Relaxed structures: Cs3RbAs4H4

Hydrostatic pressure was applied to Cs3RbAs4H4. The atoms and the lattice relaxed at each pressure.

Cs3RbAs4H4 (P1), relaxed in PBEsol (our DFT code):
12
Lattice="5.9055 -2.7848 -0.1152 -0.1028 5.5696 4.8938 -0.1059 -5.5762 4.9008" pbc="T T T"
Rb 1.46 -0.006 1.335
Cs 4.284 -2.792 3.385
As 0.821 2.817 4.035
As 0.79 -2.828 4.069
H 3.846 0.02 4.514
H 3.798 -5.593 4.555
H 1.866 -2.823 5.199
H 1.902 2.814 5.16
As 4.932 0.02 5.631
As 4.894 -5.594 5.666
Cs 1.424 0.004 6.293
Cs 4.163 -2.787 8.233

Cs3RbAs4H4 (P1), relaxed in LDA (CP2K):
12
Lattice="5.735 -2.7405 -0.1789 -0.1564 5.4771 4.7674 -0.1557 -5.4833 4.774" pbc="T T T"
Rb 1.407 -0.003 1.325
Cs 4.127 -2.744 3.19
As 0.779 2.77 3.926
As 0.743 -2.781 3.955
H 3.57 -5.514 4.35
H 3.638 0.022 4.305
H 1.798 -2.81 5.095
H 1.841 2.809 5.057
As 4.704 0.013 5.429
As 4.657 -5.497 5.458
Cs 1.313 0.003 6.146
Cs 3.959 -2.748 7.938

Cs3RbAs4H4 (P1), at 1 GPa, relaxed in HSE06 (our DFT code):
12
Lattice="5.9308 -2.789 -0.1267 -0.1106 5.5782 4.8896 -0.1144 -5.5854 4.897" pbc="T T T"
Rb 1.469 -0.007 1.361
Cs 4.286 -2.793 3.343
As 0.795 -2.829 4.093
As 0.835 2.817 4.057
H 3.817 -5.605 4.505
H 3.876 0.026 4.475
H 1.844 -2.839 5.226
H 1.892 2.828 5.182
As 4.883 -5.601 5.621
As 4.938 0.019 5.592
Cs 1.439 0.003 6.313
Cs 4.16 -2.794 8.189

Cs3RbAs4H4 (P1), at 1 GPa, relaxed in PBEsol (our DFT code):
12
Lattice="5.7099 -2.7772 -0.2856 -0.2447 5.5515 4.6787 -0.245 -5.5571 4.6842" pbc="T T T"
Rb 1.411 -0.008 1.319
Cs 4.009 -2.784 3.041
As 0.688 2.806 3.84
As 0.663 -2.817 3.878
H 3.467 -5.575 4.113
H 3.51 0.017 4.084
H 1.719 -2.813 5.03
H 1.756 2.805 4.981
As 4.54 -5.58 5.249
As 4.582 0.023 5.22
Cs 1.224 0.006 6.039
Cs 3.751 -2.778 7.668

Cs3RbAs4H4 (P1), at 1 GPa, relaxed in r2SCAN (our DFT code):
12
Lattice="5.8451 -2.8025 -0.2221 -0.1896 5.6029 4.8477 -0.1913 -5.6101 4.8551" pbc="T T T"
Rb 1.446 -0.009 1.368
Cs 4.156 -2.806 3.201
As 0.765 2.832 4.026
As 0.732 -2.845 4.071
H 3.655 -5.634 4.337
H 3.71 0.025 4.319
H 1.765 -2.851 5.216
H 1.814 2.841 5.156
As 4.762 0.023 5.443
As 4.7 -5.632 5.47
Cs 1.333 0.006 6.281
Cs 3.947 -2.808 7.997

Cs3RbAs4H4 (P1), at 1 GPa, relaxed in LDA (CP2K):
12
Lattice="5.5925 -2.7353 -0.3122 -0.2655 5.4658 4.6126 -0.2642 -5.4719 4.6188" pbc="T T T"
Rb 1.373 -0.006 1.316
Cs 3.926 -2.741 2.939
As 0.643 -2.777 3.818
As 0.672 2.765 3.785
H 3.325 -5.499 4.029
H 3.383 0.018 3.98
H 1.725 2.799 4.927
H 1.688 -2.801 4.969
As 4.44 0.016 5.117
As 4.4 -5.489 5.152
Cs 1.155 0.005 5.959
Cs 3.647 -2.74 7.526

Cs3RbAs4H4 (P1), at 2 GPa, relaxed in HSE06 (our DFT code):
12
Lattice="5.7644 -2.7823 -0.2746 -0.2347 5.5638 4.7133 -0.2362 -5.5689 4.7188" pbc="T T T"
Rb 1.424 -0.008 1.349
Cs 4.054 -2.785 3.053
As 0.685 -2.82 3.937
As 0.716 2.81 3.898
H 3.537 -5.59 4.135
H 3.586 0.023 4.112
H 1.76 2.823 5.037
H 1.717 -2.831 5.087
As 4.635 0.021 5.245
As 4.583 -5.588 5.271
Cs 1.258 0.006 6.103
Cs 3.806 -2.785 7.719

Cs3RbAs4H4 (P1), at 2 GPa, relaxed in PBEsol (our DFT code):
12
Lattice="5.5921 -2.761 -0.3626 -0.3083 5.5199 4.5589 -0.3084 -5.5245 4.5637" pbc="T T T"
Rb 1.377 -0.008 1.309
Cs 3.871 -2.769 2.872
As 0.627 2.792 3.731
As 0.601 -2.801 3.767
H 3.288 -5.542 3.897
H 3.331 0.016 3.864
H 1.65 -2.797 4.925
H 1.687 2.792 4.88
As 4.355 -5.55 5.039
As 4.395 0.026 5.009
Cs 1.118 0.006 5.89
Cs 3.551 -2.759 7.377

Cs3RbAs4H4 (P1), at 2 GPa, relaxed in r2SCAN (our DFT code):
12
Lattice="5.714 -2.789 -0.327 -0.2764 5.576 4.7071 -0.2769 -5.5814 4.713" pbc="T T T"
Rb 1.409 -0.01 1.361
Cs 3.986 -2.793 2.984
As 0.651 -2.831 3.941
As 0.682 2.82 3.899
H 3.492 0.025 4.042
H 3.444 -5.606 4.065
H 1.72 2.831 5.039
H 1.675 -2.838 5.094
As 4.48 -5.605 5.207
As 4.535 0.025 5.179
Cs 1.198 0.007 6.108
Cs 3.693 -2.792 7.639

Cs3RbAs4H4 (P1), at 2 GPa, relaxed in LDA (CP2K):
12
Lattice="5.5002 -2.7245 -0.3765 -0.3185 5.4442 4.5164 -0.3164 -5.4495 4.5221" pbc="T T T"
Rb 1.352 -0.007 1.312
Cs 3.817 -2.732 2.805
As 0.591 -2.766 3.729
As 0.619 2.757 3.695
H 3.236 0.017 3.795
H 3.184 -5.475 3.857
H 1.664 2.788 4.845
H 1.632 -2.79 4.882
As 4.288 0.018 4.94
As 4.255 -5.47 4.982
Cs 1.069 0.006 5.836
Cs 3.485 -2.725 7.294

Cs3RbAs4H4 (P1), at 3 GPa, relaxed in HSE06 (our DFT code):
12
Lattice="5.6544 -2.769 -0.3475 -0.2958 5.5371 4.6031 -0.2968 -5.5414 4.6077" pbc="T T T"
Rb 1.394 -0.008 1.341
Cs 3.925 -2.773 2.894
As 0.626 -2.807 3.834
As 0.656 2.799 3.798
H 3.371 -5.562 3.935
H 3.416 0.021 3.906
H 1.691 2.811 4.944
H 1.651 -2.818 4.989
As 4.457 0.022 5.047
As 4.411 -5.562 5.076
Cs 1.155 0.006 5.965
Cs 3.618 -2.77 7.452

Cs3RbAs4H4 (P1), at 3 GPa, relaxed in PBEsol (our DFT code):
12
Lattice="5.5051 -2.7432 -0.4014 -0.3406 5.4842 4.4779 -0.3405 -5.4886 4.4827" pbc="T T T"
Rb 1.352 -0.008 1.301
Cs 3.784 -2.752 2.774
As 0.566 -2.784 3.689
H 3.215 0.017 3.73
As 0.594 2.775 3.656
H 3.17 -5.507 3.771
H 1.611 -2.782 4.85
H 1.65 2.777 4.808
As 4.237 -5.516 4.913
As 4.275 0.028 4.88
Cs 1.055 0.006 5.787
Cs 3.434 -2.74 7.197

Cs3RbAs4H4 (P1), at 3 GPa, relaxed in r2SCAN (our DFT code):
12
Lattice="5.6207 -2.7725 -0.3794 -0.3197 5.5432 4.6141 -0.3201 -5.5481 4.6194" pbc="T T T"
Rb 1.383 -0.009 1.355
Cs 3.885 -2.778 2.862
As 0.637 2.806 3.812
H 3.312 -5.572 3.911
As 0.607 -2.816 3.852
H 3.358 0.024 3.88
H 1.627 -2.824 5.006
As 4.394 0.027 5.022
H 1.668 2.817 4.958
As 4.345 -5.574 5.054
Cs 1.118 0.007 5.988
Cs 3.551 -2.773 7.425

Cs3RbAs4H4 (P1), at 3 GPa, relaxed in LDA (CP2K):
12
Lattice="5.4287 -2.7114 -0.4134 -0.3492 5.4177 4.4484 -0.3463 -5.4223 4.4535" pbc="T T T"
Rb 1.332 -0.007 1.306
Cs 3.743 -2.72 2.721
As 0.587 2.746 3.631
H 3.084 -5.45 3.747
As 0.559 -2.753 3.664
H 3.137 0.017 3.677
H 1.597 -2.777 4.817
As 4.184 0.02 4.825
H 1.628 2.777 4.784
As 4.155 -5.445 4.872
Cs 1.013 0.007 5.747
Cs 3.381 -2.71 7.14
